Al5GaP2As3Sb (Cm)

Al5GaP2As3Sb was modelled from Ga6P2As3Sb (Cm; itself made from GaAs by substitution) by replacing 83.3% of the Ga by Al in an ordered pattern.

Structure relaxed by r2SCAN in the program VASP. Also run on that structure: G0W0@PBE (VASP). Relaxed separately: PBEsol (VASP).

Computing times, on virtual CPUs of a shared Intel Xeon server
Method | k-points | One run
r2SCAN (VASP) | 7×7×3 | not given
PBEsol (VASP) | 7×7×3 | not given
SCAN (VASP) | 7×7×3 | not given
HSE06@PBE (GPAW) | 4×4×2 | 4 min on 4 CPUs
G0W0@PBE (VASP) | 3×3×1 | not given
One run is the wall time to compute the 12-atom cell from scratch, at fixed geometry with those k-points, plus any analysis of its bands, orbitals and charges, which differs between methods.

The G0W0@PBE k-mesh misses a band edge, which was reached by a step of 0.16 eV along the r2SCAN bands. The formation energy's elemental references include orthorhombic P.

The crystal is monoclinic (Cm). Its primitive cell in extended XYZ format, in Å:
12
Lattice="0 -4.0105 0 7.4585 2.0053 0.0018 -2.6274 0 9.2342" pbc="T T T"
P -0.959 -2.005 7.004
P 1.379 0 4.55
Al 4.38 0 8.171
Al 0.851 -2.005 8.525
Al 0.947 0 2.203
Al 5.137 0 2.646
Al 2.629 -2.005 5.097
Ga -0.763 0 5.683
As 3.096 -2.005 7.51
As 4.873 -2.005 4.031
As -0.217 -2.005 1.424
Sb 3.215 0 0.898

At 0 K, the machine-learned potential PET-MAD-S 1.6 finds no imaginary vibration in a supercell of 24 atoms. Its r2SCAN energy of mixing from Ga6P2As3Sb and Al6P2As3Sb in the Cm structure is +10 meV/atom.

Property | Method and value
Band gap (eV) | r2SCAN gives 1.22, G0W0@PBE gives 1.64, PBEsol gives 0.85
Formation energy (eV/atom) | r2SCAN gives −0.527, PBEsol gives −0.362
Volume per atom (Å³) | r2SCAN gives 23.02, PBEsol gives 22.97
Harmonic-mean electron mass (m_e) | r2SCAN gives 0.332, PBEsol gives 0.314

In r2SCAN the gap is indirect; the valence edge is mainly Sb p and As p.